Relaxed structures: Cu3InS6

In Cu3InS6, every In atom was replaced by Ga or Tl. Each began in the structure of Cu3InS6, and the atoms and the lattice relaxed within its symmetry.

Cu3InS6 (Cmmm), unstable to distortion according to a learned potential, relaxed in MS-B86bl (VASP):
{"group": "Cmmm", "cell": {"a": 9.077, "b": 10.73, "c": 3.802}, "sites": [["Cu", "2a", 0, 0, 0], ["Cu", "4f", 0.25, 0.25, 0.5], ["In", "2b", 0, 0.5, 0], ["S", "4j", 0, 0.3332, 0.5], ["S", "8p", 0.204, 0.1161, 0]]}

Cu3GaS6 (Cmmm), unstable to distortion according to a learned potential, relaxed in r2SCAN (VASP) (doubtful: it relaxed to a cell whose proportions differ from the given one's by over 8%):
{"group": "Cmmm", "cell": {"a": 10.028, "b": 10.193, "c": 3.537}, "sites": [["Cu", "2a", 0, 0, 0], ["Cu", "4f", 0.25, 0.25, 0.5], ["Ga", "2b", 0, 0.5, 0], ["S", "4h", 0.1597, 0.5, 0.5], ["S", "8p", 0.1071, 0.1918, 0]]}

Cu3GaS6 (Cmmm), unstable to distortion according to a learned potential, relaxed in MS-B86bl (VASP) (doubtful: it relaxed to a cell whose proportions differ from the given one's by over 8%):
{"group": "Cmmm", "cell": {"a": 10.048, "b": 10.294, "c": 3.563}, "sites": [["Cu", "2a", 0, 0, 0], ["Cu", "4f", 0.25, 0.25, 0.5], ["Ga", "2b", 0, 0.5, 0], ["S", "4h", 0.1596, 0.5, 0.5], ["S", "8p", 0.1079, 0.1913, 0]]}

Cu3TlS6 (Cmmm), unstable to distortion according to a learned potential, relaxed in r2SCAN (VASP):
{"group": "Cmmm", "cell": {"a": 9.976, "b": 10.073, "c": 3.785}, "sites": [["Cu", "2a", 0, 0, 0], ["Cu", "4f", 0.25, 0.25, 0.5], ["S", "4j", 0, 0.32, 0.5], ["S", "8p", 0.1955, 0.1069, 0], ["Tl", "2b", 0, 0.5, 0]]}

Cu3TlS6 (Cmmm), unstable to distortion according to a learned potential, relaxed in MS-B86bl (VASP) (doubtful: it relaxed to a cell whose proportions differ from the given one's by over 8%):
{"group": "Cmmm", "cell": {"a": 10.081, "b": 10.1, "c": 3.806}, "sites": [["Cu", "2a", 0, 0, 0], ["Cu", "4f", 0.25, 0.25, 0.5], ["S", "4j", 0, 0.3206, 0.5], ["S", "8p", 0.1948, 0.1076, 0], ["Tl", "2b", 0, 0.5, 0]]}
